Relaxed structures: ScN

In ScN, a fraction x of the Sc atoms was replaced by In. Every composition used one cell of 8 atoms with 4 of these sites, and the atoms and the lattice relaxed.

ScIn3N4 (P-43m), relaxed in PBE (VASP):
{"group": "P-43m", "cell": {"a": 5.01}, "sites": [["In", "3d", 0, 0, 0.5], ["N", "4e", 0.2565, 0.2565, 0.7435], ["Sc", "1b", 0.5, 0.5, 0.5]]}
